Na4PBr (R-3m)

The starting structure is that of Na2Te (Fm-3m), with Te replaced by equal parts of P and Br in one ordered arrangement.

The geometry is from PBEsol (VASP, 370 eV cutoff) under symmetry constraints. Single-point runs followed with the hybrid HSE06 (VASP) and r2SCAN (GPAW). Values from the machine-learned potential MACE-MPA-0 follow a separate relaxation.

Computing times, on virtual CPUs of a shared server
Method | k-points | One run
PBEsol (VASP) | 7×7×7 | not given
r2SCAN (GPAW) | 7×7×7 | 8.6 min on 2 CPUs
HSE06 (VASP) | 4×4×4 | not given
MACE-MPA-0 | n/a | under 1 s on 1 CPU
One run is the wall time to compute the 6-atom cell from scratch, at fixed geometry with those k-points, plus any analysis of its bands, orbitals and charges, which differs between methods.

The formation energy's elemental references include the Br2 molecule and orthorhombic P.

The crystal is trigonal (R-3m). Its primitive cell in POSCAR format:
Na4PBr
1.0
-4.8823 0 0
2.4412 -4.2282 0
2.4412 1.4094 8.1185
Na P Br
4 1 1
Direct
0.7113 0.3556 0.0669
0.2203 0.1102 0.3305
0.7797 0.8898 0.6695
0.2887 0.6444 0.9331
0 0 0
0 0.5 0.5

Property | Method and value
Band gap (eV) | PBEsol gives 0.00, HSE06 gives 0.47, r2SCAN gives 0.19
Formation energy (eV/atom) | PBEsol gives −0.713, MACE-MPA-0 gives −0.743
Volume per atom (Å³) | PBEsol gives 27.93, MACE-MPA-0 gives 28.33
Bulk modulus (GPa) | PBEsol gives 17, MACE-MPA-0 gives 11
Highest TO phonon at Γ (cm⁻¹) | PBEsol gives 285, MACE-MPA-0 gives 285

It has no band gap in PBEsol.

At 0 K, PBEsol finds no imaginary vibration at the zone centre, though MACE-MPA-0 finds a vibration that is very soft or unstable.